Relaxed structures: Sc4Co

Biaxial strain was applied to Sc4Co in the (100) plane. Positive strain is tensile. The atoms and the rest of the lattice relaxed, so that the only stress is the imposed one.

Sc4Co (I4/m), relaxed in HSE06:
{"group": "I4/m", "cell": {"a": 8.048, "c": 3.229}, "sites": [["Co", "2a", 0, 0, 0], ["Sc", "8h", 0.0788, 0.7427, 0.5]]}

Sc4Co (I4/m), -0.5% biaxial strain in the (100) plane, relaxed in r2SCAN:
{"group": "C2/m", "cell": {"a": 11.352, "b": 3.207, "c": 8.011, "beta": 134.43}, "sites": [["Co", "2a", 0, 0, 0], ["Sc", "4i", 0.0756, 0.5, 0.3351], ["Sc", "4i", 0.246, 0, 0.8234]]}

Sc4Co (I4/m), -0.5% biaxial strain in the (100) plane, relaxed in PBEsol:
{"group": "C2/m", "cell": {"a": 11.173, "b": 3.181, "c": 7.876, "beta": 134.47}, "sites": [["Co", "2a", 0, 0, 0], ["Sc", "4i", 0.076, 0.5, 0.3366], ["Sc", "4i", 0.2448, 0, 0.8221]]}

Sc4Co (I4/m), -0.5% biaxial strain in the (100) plane, relaxed in HSE06:
{"group": "C2/m", "cell": {"a": 11.339, "b": 3.212, "c": 8.008, "beta": 134.34}, "sites": [["Co", "2a", 0, 0, 0], ["Sc", "4i", 0.0771, 0.5, 0.3379], ["Sc", "4i", 0.2459, 0, 0.8262]]}

Sc4Co (I4/m), +0.5% biaxial strain in the (100) plane, relaxed in r2SCAN:
{"group": "C2/m", "cell": {"a": 11.325, "b": 3.239, "c": 7.993, "beta": 134.4}, "sites": [["Co", "2a", 0, 0, 0], ["Sc", "4i", 0.0758, 0.5, 0.3357], ["Sc", "4i", 0.2462, 0, 0.8239]]}

Sc4Co (I4/m), +0.5% biaxial strain in the (100) plane, relaxed in PBEsol:
{"group": "C2/m", "cell": {"a": 11.149, "b": 3.213, "c": 7.861, "beta": 134.48}, "sites": [["Co", "2a", 0, 0, 0], ["Sc", "4i", 0.0762, 0.5, 0.3371], ["Sc", "4i", 0.2447, 0, 0.8222]]}

Sc4Co (I4/m), +0.5% biaxial strain in the (100) plane, relaxed in HSE06:
{"group": "C2/m", "cell": {"a": 11.308, "b": 3.245, "c": 7.988, "beta": 134.34}, "sites": [["Co", "2a", 0, 0, 0], ["Sc", "4i", 0.0772, 0.5, 0.3382], ["Sc", "4i", 0.2461, 0, 0.8266]]}

Sc4Co (I4/m), +1% biaxial strain in the (100) plane, relaxed in r2SCAN:
{"group": "C2/m", "cell": {"a": 11.263, "b": 3.255, "c": 7.933, "beta": 133.79}, "sites": [["Co", "2a", 0, 0, 0], ["Sc", "4i", 0.0748, 0.5, 0.3382], ["Sc", "4i", 0.2491, 0, 0.8276]]}

Sc4Co (I4/m), +1% biaxial strain in the (100) plane, relaxed in PBEsol:
{"group": "C2/m", "cell": {"a": 11.108, "b": 3.229, "c": 7.809, "beta": 133.97}, "sites": [["Co", "2a", 0, 0, 0], ["Sc", "4i", 0.0756, 0.5, 0.3392], ["Sc", "4i", 0.2472, 0, 0.8254]]}

Sc4Co (I4/m), +1% biaxial strain in the (100) plane, relaxed in HSE06:
{"group": "C2/m", "cell": {"a": 11.241, "b": 3.261, "c": 7.931, "beta": 133.7}, "sites": [["Co", "2a", 0, 0, 0], ["Sc", "4i", 0.0756, 0.5, 0.3404], ["Sc", "4i", 0.2493, 0, 0.8311]]}

Sc4Co (I4/m), +1% biaxial strain in the (100) plane, other dimensions held, relaxed in r2SCAN:
{"group": "C2/m", "cell": {"a": 11.444, "b": 3.255, "c": 8.052, "beta": 134.71}, "sites": [["Co", "2a", 0, 0, 0], ["Sc", "4i", 0.0761, 0.5, 0.3335], ["Sc", "4i", 0.2455, 0, 0.8227]]}

Sc4Co (I4/m), +1% biaxial strain in the (100) plane, other dimensions held, relaxed in PBEsol:
{"group": "C2/m", "cell": {"a": 11.251, "b": 3.229, "c": 7.916, "beta": 134.71}, "sites": [["Co", "2a", 0, 0, 0], ["Sc", "4i", 0.0762, 0.5, 0.335], ["Sc", "4i", 0.2445, 0, 0.8216]]}

Sc4Co (I4/m), +1% biaxial strain in the (100) plane, other dimensions held, relaxed in HSE06:
{"group": "C2/m", "cell": {"a": 11.438, "b": 3.261, "c": 8.048, "beta": 134.71}, "sites": [["Co", "2a", 0, 0, 0], ["Sc", "4i", 0.0779, 0.5, 0.3361], ["Sc", "4i", 0.245, 0, 0.8246]]}
